Relaxed structures: MnVO4

Shear strain was applied to MnVO4 between [100] and [001]. The strain is the decrease of the right angle between them, in hundredths of a radian. Indices refer to the conventional cell of the ordered crystal (Pmn21). Only the atoms relaxed in the strained cells.

MnVO4 (Pmn21), +2.25% shear strain between [100] and [001], spin-polarized, relaxed in PBE:
{"group": "Pc", "cell": {"a": 2.865, "b": 9.341, "c": 5.508, "beta": 120.04}, "sites": [["Mn", "2a", 0.9629, 0.3885, 0.9605], ["O", "2a", 0.2033, 0.2234, 0.2088], ["O", "2a", 0.3058, 0.2837, 0.7965], ["O", "2a", 0.6522, 0.4798, 0.1522], ["O", "2a", 0.8525, 0.0239, 0.8341], ["V", "2a", 0.5234, 0.115, 0.0479]]}

MnVO4 (Pmn21), +4.5% shear strain between [100] and [001], spin-polarized, relaxed in PBE:
{"group": "Pc", "cell": {"a": 2.865, "b": 9.341, "c": 5.453, "beta": 119.09}, "sites": [["Mn", "2a", 0.9639, 0.3883, 0.9611], ["O", "2a", 0.1963, 0.2231, 0.2088], ["O", "2a", 0.3136, 0.2834, 0.7966], ["O", "2a", 0.6507, 0.4796, 0.153], ["O", "2a", 0.8544, 0.024, 0.8335], ["V", "2a", 0.5211, 0.1147, 0.047]]}

MnVO4 (Pmn21), +6.75% shear strain between [100] and [001], spin-polarized, relaxed in PBE:
{"group": "Pc", "cell": {"a": 2.866, "b": 9.341, "c": 5.398, "beta": 118.13}, "sites": [["Mn", "2a", 0.9657, 0.3882, 0.9627], ["O", "2a", 0.1888, 0.2224, 0.2083], ["O", "2a", 0.3213, 0.2838, 0.7968], ["O", "2a", 0.6515, 0.4786, 0.1565], ["O", "2a", 0.8537, 0.0245, 0.8309], ["V", "2a", 0.519, 0.1143, 0.0448]]}
